Relaxed structures from a DFT study of Cl on Sb's site in InSb (F-43m)

They can include metastable forms and reference structures, such as a clean host or a free molecule. Learned potentials proposed many of the starting structures, and made any amorphous part.

A periodic cell (ClIn27Sb26, charge +2), relaxed in r2SCAN+rVV10:
54
Lattice="9.7811 0 -9.7811 0 9.7811 -9.7811 9.7811 9.7811 0" pbc="T T T"
Cl 11.6 11.16 -18.16
Sb 14.68 14.656 -17.902
Sb 17.959 17.93 -17.91
Sb 11.384 8.142 -14.693
Sb 14.684 11.447 -14.678
Sb 17.932 14.684 -14.675
Sb 14.695 17.924 -14.694
Sb 8.122 11.354 -14.645
Sb 11.483 14.701 -14.631
In 6.53 6.527 -13.049
In 9.818 9.783 -13.017
In 13.048 13.011 -12.999
Sb 11.379 4.875 -11.425
Sb 8.171 8.142 -11.433
Sb 14.672 8.147 -11.411
Sb 4.913 11.33 -11.442
Sb 11.416 11.407 -11.389
Sb 17.943 11.445 -11.423
Sb 8.149 14.665 -11.408
Sb 14.69 14.674 -11.429
Sb 11.475 17.899 -11.441
In 9.808 6.548 -9.788
In 6.582 9.772 -9.783
In 13.045 9.765 -9.785
In 9.776 13.036 -9.787
In 16.264 13.008 -9.789
In 13.033 16.238 -9.782
Sb 8.11 4.917 -8.225
Sb 4.911 8.116 -8.227
Sb 11.412 8.161 -8.152
Sb 8.17 11.407 -8.153
Sb 14.648 11.406 -8.158
Sb 11.413 14.637 -8.155
In 16.282 9.782 -6.56
In 3.269 3.257 -6.517
In 6.509 6.525 -6.507
In 13.049 6.549 -6.545
In 3.387 9.664 -6.464
In 9.786 9.777 -6.526
In 6.564 13.034 -6.529
In 9.797 16.259 -6.537
In 9.516 3.543 -6.253
Sb 4.887 4.885 -4.892
Sb 8.157 8.15 -4.906
Sb 11.412 11.409 -4.915
In 3.272 6.52 -3.261
In 9.757 6.524 -3.255
In 6.528 9.752 -3.262
In 13.04 9.768 -3.326
In 9.788 13.033 -3.307
In 6.509 3.271 -3.249
In 3.379 3.311 -0.125
In 9.747 9.683 -0.114
In 6.525 6.521 -0.009

A periodic cell (ClIn27Sb26), relaxed in r2SCAN+rVV10:
54
Lattice="9.7811 0 -9.7811 0 9.7811 -9.7811 9.7811 9.7811 0" pbc="T T T"
Sb 14.636 14.704 -17.852
Sb 17.937 17.982 -17.853
In 10.18 12.608 -16.7
In 6.548 9.875 -16.195
Sb 11.22 14.612 -14.794
Sb 11.33 8.207 -14.668
Sb 14.627 11.483 -14.676
Sb 8.219 11.591 -14.73
Sb 17.92 14.699 -14.653
Sb 14.671 17.941 -14.671
In 9.68 9.877 -13.05
In 12.938 13.161 -13.096
In 6.497 6.543 -13.009
In 12.985 6.576 -13.014
In 16.283 9.835 -13.019
Sb 11.415 17.816 -11.496
Sb 11.33 4.927 -11.372
Sb 8.148 8.165 -11.4
Sb 14.656 8.185 -11.394
Sb 4.88 11.373 -11.419
Sb 11.41 11.437 -11.439
Sb 17.945 11.476 -11.366
Sb 14.686 14.627 -11.418
Sb 8.086 14.683 -11.367
In 6.525 9.781 -9.76
In 13.046 9.851 -9.771
In 9.769 13.039 -9.804
In 13.043 16.249 -9.799
In 6.593 3.378 -9.675
In 9.699 6.541 -9.681
In 16.281 6.572 -9.73
Cl 2.229 10.708 -8.77
Sb 4.94 8.058 -8.179
Sb 11.43 8.181 -8.161
Sb 11.407 14.643 -8.156
Sb 8.153 11.415 -8.146
Sb 14.715 11.438 -8.143
Sb 8.28 4.837 -7.953
In 3.285 3.259 -6.517
In 6.533 6.478 -6.469
In 3.402 9.628 -6.46
In 9.782 9.772 -6.524
In 6.541 13.05 -6.519
In 9.798 16.277 -6.53
In 12.95 6.534 -6.432
Sb 8.115 8.193 -4.877
Sb 11.407 11.414 -4.903
Sb 4.833 4.917 -4.84
In 6.492 3.268 -3.256
In 9.697 6.463 -3.301
In 13.014 9.765 -3.275
In 9.79 13.046 -3.277
In 3.368 3.374 -0.11
In 9.732 9.614 -0.15

A periodic cell (ClIn27Sb26, atomic moments summing to 1 μB), relaxed in r2SCAN+rVV10:
54
Lattice="9.7811 0 -9.7811 0 9.7811 -9.7811 9.7811 9.7811 0" pbc="T T T"
In 9.962 9.839 -19.373
Sb 17.914 17.944 -17.954
Sb 14.708 14.674 -17.88
Cl 11.736 11.882 -17.633
In 13.044 9.801 -16.305
In 19.529 16.314 -16.317
Sb 11.383 8.175 -14.694
Sb 8.149 11.369 -14.696
Sb 17.942 14.67 -14.662
Sb 14.668 17.926 -14.672
Sb 14.716 11.376 -14.627
Sb 11.457 14.668 -14.635
In 9.783 9.782 -13.024
In 13.075 13.005 -13.024
In 19.531 13.003 -13.031
In 9.769 16.285 -13.042
In 16.302 16.294 -13.043
Sb 11.383 4.891 -11.427
Sb 8.151 8.147 -11.412
Sb 14.662 8.133 -11.413
Sb 4.873 11.367 -11.421
Sb 11.41 11.413 -11.399
Sb 8.125 14.648 -11.433
Sb 14.681 14.668 -11.406
Sb 11.38 17.94 -11.424
Sb 18.004 11.362 -11.335
In 9.786 6.529 -9.78
In 6.542 9.784 -9.778
In 13.048 9.775 -9.78
In 16.312 13.01 -9.81
In 9.781 13.062 -9.782
In 6.522 16.288 -9.788
In 13.027 16.313 -9.819
Sb 8.139 4.896 -8.178
Sb 4.87 8.174 -8.184
Sb 8.163 11.417 -8.151
Sb 14.661 11.426 -8.156
Sb 11.406 14.7 -8.158
Sb 11.413 8.152 -8.149
In 6.487 6.529 -6.538
In 13.034 6.519 -6.519
In 9.78 9.775 -6.516
In 16.272 9.759 -6.549
In 6.538 13.008 -6.484
In 13.029 13.059 -6.531
In 9.716 3.361 -6.439
Sb 4.887 4.891 -4.894
Sb 8.148 8.132 -4.902
Sb 11.406 11.422 -4.9
In 6.502 3.224 -3.286
In 3.243 6.528 -3.292
In 13.007 9.752 -3.284
In 6.58 9.747 -3.201
In 3.362 3.371 -0.076

A periodic cell (ClIn27Sb26, charge -2), relaxed in r2SCAN+rVV10:
54
Lattice="9.7811 0 -9.7811 0 9.7811 -9.7811 9.7811 9.7811 0" pbc="T T T"
In 16.384 16.362 -19.537
In 10.367 10.085 -19.001
Sb 18.05 17.985 -17.968
Sb 14.8 14.669 -17.894
In 12.451 10.142 -16.876
In 13.023 16.202 -16.318
In 16.287 19.444 -16.349
In 19.488 16.258 -16.24
Sb 14.453 11.085 -14.889
Sb 11.432 8.217 -14.815
Sb 8.124 11.308 -14.671
Sb 17.914 14.492 -14.661
Sb 14.679 17.821 -14.675
Sb 11.446 14.664 -14.546
In 13.107 12.844 -13.126
In 13.009 19.437 -13.057
In 9.803 9.665 -13.046
In 16.314 9.941 -13.031
In 6.517 13.009 -13.048
In 16.3 16.152 -13.044
In 9.809 16.357 -12.959
Sb 11.381 4.909 -11.571
Sb 14.711 8.118 -11.461
Sb 8.136 8.047 -11.422
Sb 4.899 11.308 -11.435
Sb 11.395 11.347 -11.413
Sb 14.686 14.492 -11.428
Sb 8.152 14.644 -11.411
Sb 11.393 17.968 -11.298
Sb 18.16 11.104 -11.185
In 9.786 6.414 -9.78
In 6.519 9.668 -9.75
In 13.051 9.692 -9.811
In 16.386 12.85 -9.838
In 9.799 13.017 -9.768
In 13.117 16.256 -9.842
Cl 11.305 3.295 -8.263
Sb 7.996 4.914 -8.18
Sb 11.404 8.069 -8.163
Sb 8.158 11.348 -8.165
Sb 14.651 11.347 -8.155
Sb 11.405 14.692 -8.157
Sb 4.746 8.23 -8.117
In 6.41 6.603 -6.544
In 9.759 9.689 -6.512
In 6.437 12.84 -6.456
In 13.012 13.016 -6.548
In 9.551 3.523 -6.304
Sb 4.877 4.862 -4.907
Sb 11.416 11.34 -4.908
Sb 8.108 8.119 -4.849
In 3.234 6.598 -3.374
In 9.724 12.847 -3.184
In 3.485 3.532 -0.237

A periodic cell (ClIn27Sb26, charge -1, atomic moments summing to 0.5 μB), relaxed in r2SCAN+rVV10:
54
Lattice="9.7811 0 -9.7811 0 9.7811 -9.7811 9.7811 9.7811 0" pbc="T T T"
In 10.344 9.849 -19.01
Sb 14.792 14.716 -17.872
Sb 18.019 17.935 -17.895
In 12.437 9.89 -16.898
In 13.046 16.284 -16.297
In 16.302 19.504 -16.316
In 19.487 16.19 -16.222
Sb 14.426 11.1 -14.922
Sb 11.383 8.163 -14.779
Sb 8.169 11.376 -14.692
Sb 17.89 14.471 -14.642
Sb 11.473 14.713 -14.552
Sb 14.703 17.878 -14.646
In 9.793 9.707 -13.052
In 13.093 12.848 -13.143
In 16.299 9.89 -13.047
In 6.525 13.012 -13.041
In 16.304 16.17 -13.044
In 9.79 16.36 -12.959
In 13.033 19.496 -13.041
Sb 11.355 4.955 -11.565
Sb 14.706 14.472 -11.456
Sb 8.12 8.094 -11.442
Sb 14.696 8.132 -11.443
Sb 4.874 11.376 -11.397
Sb 11.399 11.362 -11.418
Sb 8.158 14.646 -11.404
Sb 11.456 17.923 -11.325
Sb 18.156 11.118 -11.187
In 13.132 16.188 -9.851
In 9.774 6.491 -9.793
In 6.514 9.712 -9.769
In 13.049 9.724 -9.798
In 16.393 12.859 -9.829
In 9.798 13.015 -9.768
In 6.605 16.364 -9.774
Cl 11.251 3.013 -8.313
Sb 8 4.957 -8.211
Sb 11.406 8.104 -8.158
Sb 4.784 8.173 -8.176
Sb 8.152 11.363 -8.164
Sb 11.409 14.673 -8.155
Sb 14.662 11.364 -8.149
In 6.417 6.595 -6.527
In 9.767 9.724 -6.513
In 6.422 12.848 -6.474
In 13.02 13.017 -6.537
In 9.576 3.613 -6.336
Sb 4.884 4.859 -4.902
Sb 8.123 8.13 -4.867
Sb 11.415 11.359 -4.895
In 3.258 6.593 -3.365
In 9.734 12.859 -3.17
In 3.448 3.612 -0.205

A periodic cell (ClIn27Sb26, charge +1, atomic moments summing to 0.5 μB), relaxed in r2SCAN+rVV10:
54
Lattice="9.7811 0 -9.7811 0 9.7811 -9.7811 9.7811 9.7811 0" pbc="T T T"
Cl 11.424 11.26 -17.993
Sb 14.675 14.667 -17.924
Sb 17.944 17.922 -17.9
Sb 11.385 8.143 -14.681
Sb 8.163 11.402 -14.676
Sb 14.678 11.435 -14.684
Sb 11.435 14.674 -14.677
Sb 17.933 14.669 -14.674
Sb 14.687 17.929 -14.685
In 6.53 6.523 -13.049
In 9.789 9.787 -13.033
In 13.04 13.035 -13.035
Sb 11.4 4.89 -11.419
Sb 8.163 8.146 -11.427
Sb 14.671 8.15 -11.413
Sb 4.9 11.387 -11.421
Sb 11.42 11.407 -11.41
Sb 17.942 11.436 -11.419
Sb 8.156 14.667 -11.414
Sb 14.69 14.661 -11.43
Sb 11.464 17.913 -11.429
In 9.789 6.533 -9.789
In 6.555 9.781 -9.798
In 13.043 9.774 -9.781
In 9.782 13.03 -9.791
In 16.295 13.034 -9.776
In 13.049 16.252 -9.788
Sb 8.156 4.894 -8.178
Sb 4.903 8.136 -8.208
Sb 11.416 8.149 -8.156
Sb 8.162 11.405 -8.157
Sb 14.671 11.404 -8.158
Sb 11.42 14.643 -8.16
In 6.52 0.01 -6.522
In 9.75 3.298 -6.495
In 6.517 6.519 -6.517
In 13.05 6.531 -6.528
In 3.326 9.697 -6.485
In 9.79 9.775 -6.531
In 6.545 13.039 -6.537
In 13.052 13.028 -6.522
In 9.799 16.261 -6.531
Sb 4.891 4.886 -4.9
Sb 8.156 8.15 -4.906
Sb 11.415 11.403 -4.905
In 6.524 3.272 -3.267
In 3.278 6.521 -3.271
In 9.768 6.521 -3.264
In 6.527 9.758 -3.266
In 13.059 9.781 -3.294
In 9.799 13.039 -3.285
In 3.303 3.284 -0.052
In 9.743 9.695 -0.071
In 6.531 6.523 -0.015

A periodic cell (ClIn27Sb26, charge +2), relaxed in r2SCAN+rVV10:
54
Lattice="9.7811 0 -9.7811 0 9.7811 -9.7811 9.7811 9.7811 0" pbc="T T T"
Cl 11.44 11.072 -17.948
Sb 17.96 17.91 -17.858
Sb 14.73 14.7 -17.836
In 13.064 16.353 -16.268
Sb 11.394 8.149 -14.67
Sb 14.674 11.431 -14.675
Sb 8.145 11.375 -14.631
Sb 11.494 14.707 -14.599
Sb 17.948 14.674 -14.638
Sb 14.709 17.949 -14.641
In 6.55 6.533 -13.022
In 13.067 6.539 -13.03
In 9.832 9.801 -13.004
In 13.071 13.012 -12.985
In 6.535 13.074 -13.02
In 9.768 16.32 -13.006
Sb 11.369 4.905 -11.428
Sb 14.683 8.149 -11.384
Sb 8.181 8.167 -11.415
Sb 4.937 11.357 -11.416
Sb 11.44 11.41 -11.369
Sb 17.957 11.414 -11.391
Sb 8.172 14.668 -11.378
Sb 14.707 14.676 -11.411
Sb 11.479 17.907 -11.396
In 9.809 6.57 -9.769
In 6.592 9.785 -9.753
In 13.061 9.771 -9.754
In 9.804 13.035 -9.762
In 16.282 13.002 -9.781
In 13.055 16.24 -9.762
In 6.552 16.318 -9.771
In 9.76 19.454 -9.815
Sb 8.109 4.931 -8.219
Sb 4.902 8.144 -8.204
Sb 11.434 8.157 -8.129
Sb 8.195 11.408 -8.127
Sb 14.673 11.41 -8.136
Sb 11.437 14.64 -8.128
In 6.515 0.009 -6.522
In 3.292 3.255 -6.492
In 0.036 6.465 -6.499
In 6.508 6.544 -6.498
In 3.318 9.704 -6.493
In 9.808 9.771 -6.502
In 6.585 13.017 -6.492
In 9.556 3.539 -6.274
Sb 4.9 4.898 -4.875
Sb 8.167 8.148 -4.89
Sb 11.429 11.409 -4.891
In 6.527 9.743 -3.256
In 13.043 9.783 -3.272
In 9.794 13.009 -3.273
In 3.501 3.48 -0.181

A periodic cell (ClIn27Sb26, charge +2), relaxed in r2SCAN+rVV10:
54
Lattice="9.7811 0 -9.7811 0 9.7811 -9.7811 9.7811 9.7811 0" pbc="T T T"
Cl 11.52 11.116 -18.047
Sb 14.689 14.653 -17.869
Sb 17.939 17.915 -17.889
Sb 11.352 8.13 -14.684
Sb 14.667 11.409 -14.669
Sb 17.914 14.665 -14.663
Sb 14.678 17.921 -14.674
Sb 8.108 11.357 -14.633
Sb 11.479 14.689 -14.605
In 6.521 6.523 -13.04
In 9.799 9.78 -13.005
In 13.058 12.997 -12.986
In 9.764 16.303 -13.002
Sb 11.346 4.87 -11.444
Sb 8.153 8.139 -11.418
Sb 14.655 8.124 -11.398
Sb 4.906 11.335 -11.43
Sb 11.413 11.394 -11.381
Sb 17.933 11.408 -11.398
Sb 8.147 14.653 -11.392
Sb 14.689 14.666 -11.415
Sb 11.469 17.906 -11.402
In 9.787 6.532 -9.783
In 13.031 9.746 -9.774
In 6.559 9.762 -9.766
In 9.767 13.013 -9.775
In 16.255 12.988 -9.78
In 13.029 16.223 -9.77
In 6.518 16.289 -9.779
In 9.75 19.466 -9.826
Sb 8.094 4.904 -8.217
Sb 4.884 8.115 -8.206
Sb 11.402 8.135 -8.148
Sb 8.165 11.382 -8.138
Sb 14.635 11.39 -8.15
Sb 11.402 14.622 -8.148
In 6.491 6.52 -6.501
In 13.036 6.538 -6.521
In 3.326 9.665 -6.466
In 9.776 9.743 -6.514
In 16.268 9.776 -6.54
In 6.556 12.994 -6.506
In 13.032 13.016 -6.508
In 9.779 16.234 -6.53
In 9.523 3.531 -6.258
Sb 4.865 4.877 -4.891
Sb 8.152 8.12 -4.89
Sb 11.392 11.388 -4.907
In 3.255 6.519 -3.264
In 6.518 9.718 -3.251
In 13.025 9.767 -3.303
In 9.756 12.997 -3.298
In 6.497 3.281 -3.243
In 3.412 3.386 -0.16

A periodic cell (ClIn27Sb26), relaxed in r2SCAN+rVV10:
54
Lattice="9.7811 0 -9.7811 0 9.7811 -9.7811 9.7811 9.7811 0" pbc="T T T"
Cl 11.43 10.344 -17.899
Sb 14.625 14.707 -17.9
Sb 17.864 17.825 -17.867
In 16.282 13.06 -16.321
In 6.649 9.899 -16.249
In 13.152 16.438 -16.209
Sb 8.398 11.654 -14.901
Sb 14.638 11.407 -14.703
Sb 11.47 14.72 -14.706
Sb 11.366 8.048 -14.573
Sb 17.909 14.642 -14.638
Sb 14.757 18.104 -14.597
In 9.751 9.908 -13.143
In 9.819 3.282 -13.012
In 6.53 6.555 -13.035
In 16.322 9.812 -13.025
In 6.522 12.973 -13.033
In 13.031 13.058 -13.049
In 3.33 9.907 -12.925
Sb 8.072 8.342 -11.486
Sb 11.495 17.826 -11.49
Sb 11.37 4.951 -11.354
Sb 14.686 8.175 -11.398
Sb 11.426 11.407 -11.418
Sb 8.152 14.633 -11.418
Sb 14.72 14.639 -11.429
Sb 18.005 11.407 -11.35
Sb 4.646 11.667 -11.158
In 9.683 6.679 -9.876
In 9.658 19.199 -9.922
In 13.034 9.785 -9.751
In 6.407 9.915 -9.822
In 9.778 13.008 -9.775
In 13.062 16.22 -9.771
In 6.564 3.269 -9.745
In 12.481 3.402 -9.229
Sb 8.204 4.951 -8.187
Sb 4.983 8.053 -8.202
Sb 11.418 8.132 -8.144
Sb 8.135 11.403 -8.135
Sb 14.706 11.401 -8.147
Sb 11.421 14.615 -8.141
In 10.292 3.409 -7.018
In 6.571 6.476 -6.475
In 9.806 9.782 -6.53
In 13.059 13.002 -6.503
In 9.793 16.227 -6.503
In 3.42 9.429 -6.36
Sb 4.903 4.857 -4.873
Sb 8.161 8.168 -4.88
Sb 11.413 11.399 -4.861
In 9.762 6.472 -3.297
In 3.308 6.475 -3.195
In 6.487 6.467 -0.028

A periodic cell (ClIn27Sb26), relaxed in r2SCAN+rVV10:
54
Lattice="9.7811 0 -9.7811 0 9.7811 -9.7811 9.7811 9.7811 0" pbc="T T T"
In 16.336 16.351 -19.534
Cl 11.614 11.267 -19.039
Sb 14.658 14.657 -17.96
Sb 18.014 18 -17.916
In 9.82 6.541 -16.271
In 6.537 9.803 -16.28
In 12.645 10.186 -16.181
In 10.45 12.317 -16.142
Sb 14.66 11.499 -14.653
Sb 11.404 14.619 -14.707
Sb 17.912 14.724 -14.673
Sb 14.703 17.887 -14.7
Sb 11.35 8.2 -14.587
Sb 8.21 11.357 -14.627
In 13.068 6.584 -13.061
In 16.269 9.802 -13.081
In 6.524 6.543 -12.971
In 13.105 13.168 -12.967
In 9.673 9.697 -12.865
Sb 4.998 11.357 -11.559
Sb 11.338 4.978 -11.484
Sb 17.869 11.499 -11.471
Sb 11.464 17.811 -11.531
Sb 14.69 8.18 -11.397
Sb 11.422 11.435 -11.447
Sb 8.154 14.685 -11.395
Sb 14.746 14.705 -11.264
Sb 8.098 8.069 -11.192
In 13.048 9.837 -9.791
In 9.823 13.055 -9.791
In 3.313 6.597 -9.692
In 6.44 9.796 -9.671
In 6.671 3.365 -9.615
In 9.746 6.395 -9.594
Sb 11.436 8.164 -8.17
Sb 8.166 11.442 -8.159
Sb 14.715 11.426 -8.156
Sb 11.425 14.695 -8.141
Sb 4.698 8.358 -7.976
Sb 8.451 4.623 -7.814
In 6.524 6.516 -6.593
In 13.021 6.505 -6.527
In 9.782 9.774 -6.55
In 13.06 13.036 -6.538
In 6.539 13.066 -6.526
Sb 4.883 4.917 -4.919
Sb 8.124 8.166 -4.928
Sb 11.414 11.407 -4.928
In 6.59 3.319 -3.34
In 9.729 6.473 -3.345
In 13.045 9.755 -3.336
In 9.785 13.048 -3.323
In 3.458 3.432 -0.391
In 9.685 9.653 -0.338

A periodic cell (ClIn64Sb63, charge +2), relaxed in r2SCAN+rVV10:
128
Lattice="-13.0415 0 13.0415 0 13.0415 13.0415 -13.0415 13.0415 0" pbc="T T T"
In -6.535 3.267 3.269
In -3.284 6.539 3.276
In -6.518 9.773 3.273
In -9.669 12.926 3.317
In -0.251 3.516 3.51
Sb -4.9 4.891 4.893
Sb -8.156 8.147 4.888
Sb -11.449 11.417 4.877
Sb -14.703 14.619 4.92
In -3.282 3.277 6.541
In -6.527 6.524 6.528
In -0.019 6.54 6.543
In -9.773 9.787 6.514
In -3.272 9.779 6.528
In -6.527 13.031 6.516
In -13.02 13.049 6.561
In -9.782 16.283 6.568
Sb -8.156 4.884 8.149
Sb -11.408 8.145 8.145
Sb -14.666 11.402 8.145
Sb -4.896 8.147 8.152
Sb -8.152 11.41 8.152
Sb -17.937 14.659 8.153
Sb -11.41 14.671 8.187
Sb -14.676 17.934 8.16
In -6.518 3.269 9.776
In -9.773 6.513 9.786
In -3.272 6.525 9.785
In -13.03 9.779 9.775
In -6.519 9.775 9.78
In -0.017 9.773 9.776
In -16.287 13.041 9.775
In -9.771 13.029 9.797
In -3.253 13.031 9.789
In -13.053 16.309 9.796
In -6.52 16.289 9.78
In -9.784 19.546 9.779
Sb -11.454 4.876 11.413
Sb -14.669 8.148 11.397
Sb -8.153 8.147 11.413
Sb -17.912 11.396 11.395
Sb -11.414 11.407 11.412
Sb -4.891 11.41 11.412
Sb -21.172 14.604 11.384
Sb -14.67 14.665 11.412
Sb -8.152 14.673 11.413
Sb -17.934 17.926 11.414
Sb -11.409 17.926 11.412
Sb -14.672 21.187 11.414
In -9.665 3.323 12.918
In -0.038 12.946 12.94
In -6.528 6.512 13.035
In -13.026 6.563 13.043
In -16.289 9.775 13.041
In -9.774 9.79 13.033
In -3.25 9.791 13.033
In -19.506 13.035 13.038
In -13.039 13.039 13.042
In -6.535 13.03 13.032
In -16.293 16.303 13.035
In -9.786 16.294 13.045
In -3.307 16.281 13.04
In -13.049 19.547 13.034
In -6.521 19.547 13.041
In -9.783 22.764 13.036
Cl -24.304 14.477 14.492
Sb -14.707 4.92 14.613
Sb -21.171 11.383 14.61
Sb -17.938 8.152 14.659
Sb -11.412 8.178 14.672
Sb -14.67 11.409 14.667
Sb -8.153 11.408 14.673
Sb -17.91 14.669 14.673
Sb -11.412 14.665 14.67
Sb -4.923 14.67 14.671
Sb -21.201 17.915 14.711
Sb -14.67 17.925 14.671
Sb -8.153 17.926 14.668
Sb -17.926 21.189 14.665
Sb -11.412 21.163 14.671
Sb -14.65 24.464 14.704
In -9.783 6.563 16.286
In -13.052 9.792 16.31
In -6.517 9.779 16.289
In -16.291 13.031 16.306
In -9.784 13.04 16.297
In -3.297 13.045 16.277
In -19.52 16.298 16.301
In -13.039 16.295 16.297
In -9.776 19.546 16.307
In -16.297 19.557 16.292
In -13.037 22.781 16.295
Sb -14.677 8.156 17.934
Sb -17.933 11.411 17.93
Sb -11.409 11.41 17.928
Sb -21.201 14.708 17.92
Sb -14.67 14.669 17.927
Sb -8.153 14.666 17.928
Sb -17.921 17.936 17.934
Sb -11.413 17.925 17.928
Sb -21.18 21.19 17.928
Sb -14.673 21.182 17.931
Sb -17.927 24.444 17.924
Sb -24.397 17.962 17.967
In -9.784 9.775 19.547
In -13.049 13.032 19.549
In -6.516 13.041 19.544
In -16.299 16.292 19.556
In -9.777 16.302 19.55
In -19.555 19.561 19.56
In -13.034 19.557 19.554
In -16.296 22.821 19.554
Sb -14.673 11.41 21.189
Sb -17.927 14.667 21.189
Sb -11.414 14.669 21.168
Sb -21.18 17.93 21.191
Sb -14.677 17.936 21.177
Sb -24.443 21.195 21.197
Sb -17.926 21.194 21.186
Sb -21.177 24.436 21.167
In -9.781 13.03 22.761
In -13.045 16.298 22.777
In -16.301 19.56 22.814
In -19.56 22.817 22.817
Sb -17.931 17.929 24.44
Sb -21.181 21.172 24.438
Sb -24.397 24.427 24.427
Sb -14.656 14.707 24.461

A periodic cell (ClIn64Sb63), relaxed in r2SCAN+rVV10:
128
Lattice="-13.0415 0 13.0415 0 13.0415 13.0415 -13.0415 13.0415 0" pbc="T T T"
In -6.507 3.267 3.253
In -9.768 6.503 3.272
In -6.464 9.726 3.268
In -16.199 13.165 3.3
In -9.624 12.695 3.408
Sb -14.375 14.893 4.595
Sb -4.867 4.89 4.88
Sb -8.136 8.133 4.902
Sb -11.461 11.32 4.983
In -13.076 13.166 6.418
In -16.19 16.269 6.399
In -6.504 0.045 6.545
In -9.79 3.269 6.536
In -13.053 6.513 6.54
In -6.504 6.496 6.536
In -16.295 9.823 6.522
In -9.767 9.721 6.579
Sb -4.889 8.158 8.149
Sb -8.15 11.424 8.145
Sb -14.662 11.508 8.089
Sb -11.408 14.681 8.131
Sb -17.935 14.76 8.147
Sb -14.67 17.926 8.121
Sb -8.155 4.887 8.174
Sb -11.429 8.126 8.195
In -0.011 9.721 9.725
In -13.036 9.873 9.731
In -16.321 13.089 9.749
In -13.014 3.296 9.797
In -9.763 6.519 9.818
In -3.278 6.493 9.762
In -16.303 6.567 9.778
In -19.571 9.825 9.773
In -6.508 9.804 9.775
In -9.777 13.062 9.775
In -13.035 16.311 9.763
In -22.783 13.168 9.882
In -19.682 16.267 9.898
Sb -11.448 4.949 11.447
Sb -8.151 8.193 11.414
Sb -14.728 8.298 11.354
Sb -11.403 11.442 11.414
Sb -4.88 11.424 11.415
Sb -18.002 11.519 11.399
Sb -14.681 14.697 11.399
Sb -8.138 14.69 11.402
Sb -17.959 17.928 11.415
Sb -11.405 17.935 11.398
Sb -14.686 21.17 11.396
Sb -21.501 14.908 11.707
In -13.197 25.731 12.886
In -6.558 6.519 13.029
In -13.125 6.644 12.958
In -3.317 9.717 13.033
In -16.367 9.883 13.024
In -13.051 13.071 13.03
In -6.513 13.061 13.042
In -19.672 13.176 12.99
In -16.319 16.31 13.046
In -9.778 16.309 13.036
In -13.053 19.544 13.029
In -9.777 22.766 13.04
In -16.281 3.293 13.072
In -9.793 9.8 13.062
In -10.365 3.417 13.609
Sb -14.637 4.955 14.637
Sb -17.893 8.136 14.641
Sb -21.094 11.322 14.607
Sb -11.415 8.149 14.667
Sb -14.681 11.444 14.665
Sb -8.148 11.441 14.671
Cl -24.449 13.532 14.674
Sb -17.957 14.68 14.667
Sb -11.413 14.686 14.669
Sb -4.869 14.679 14.671
Sb -14.683 17.934 14.676
Sb -8.14 17.934 14.663
Sb -21.239 17.982 14.696
Sb -17.978 21.169 14.696
Sb -11.409 21.154 14.67
Sb -14.764 24.356 14.732
In -12.502 3.42 15.76
In -16.274 6.529 16.309
In -13.036 9.802 16.274
In -6.462 9.878 16.312
In -16.313 13.064 16.297
In -9.776 13.07 16.308
In -19.585 16.337 16.27
In -13.047 16.309 16.304
In -16.319 19.554 16.314
In -13.037 22.767 16.305
In -22.745 19.681 16.371
Sb -14.673 8.194 17.925
Sb -17.938 11.426 17.929
Sb -11.424 11.441 17.922
Sb -21.249 14.694 17.874
Sb -14.684 14.689 17.938
Sb -8.146 14.696 17.939
Sb -17.961 17.934 17.942
Sb -11.418 17.935 17.941
Sb -24.417 17.992 17.895
Sb -17.867 24.554 17.936
Sb -14.69 21.18 17.953
Sb -21.143 21.335 17.979
In -13.061 6.519 19.523
In -19.593 13.065 19.531
In -22.85 16.336 19.543
In -16.31 9.805 19.569
In -9.791 9.87 19.604
In -13.046 13.062 19.566
In -16.317 16.315 19.57
In -19.566 19.608 19.558
Sb -24.437 21.168 21.146
Sb -14.67 11.424 21.199
Sb -17.931 14.659 21.192
Sb -11.415 14.679 21.21
Sb -21.176 17.933 21.165
Sb -14.689 17.933 21.216
Sb -17.934 21.234 21.188
Sb -21.206 24.548 21.244
In -19.547 16.315 22.811
In -22.812 19.554 22.8
In -16.269 13.065 22.854
Sb -17.902 17.933 24.439
Sb -21.171 21.179 24.426
Sb -24.394 24.359 24.358
Sb -14.613 14.695 24.511
In -19.545 19.553 26.067
